Relaxed structures: Ta4BC

The B and C atoms of Ta4BC were arranged in different patterns on the sites that they share. All patterns used one cell of 12 atoms with 4 of these sites, and the atoms and the lattice relaxed.

Ta4BC (P4/nbm), relaxed in PBEsol (GPAW):
{"group": "P4/nbm", "origin": 2, "cell": {"a": 5.645, "c": 4.911}, "sites": [["B", "2b", 0.25, 0.25, 0.5], ["C", "2a", 0.25, 0.25, 0], ["Ta", "8m", 0.0799, 0.5799, 0.2488]]}

Ta4BC (P4/mcc), relaxed in PBEsol (GPAW):
{"group": "P4/mcc", "cell": {"a": 5.638, "c": 4.929}, "sites": [["B", "2a", 0, 0, 0.25], ["C", "2c", 0.5, 0.5, 0.25], ["Ta", "8m", 0.1747, 0.335, 0.5]]}
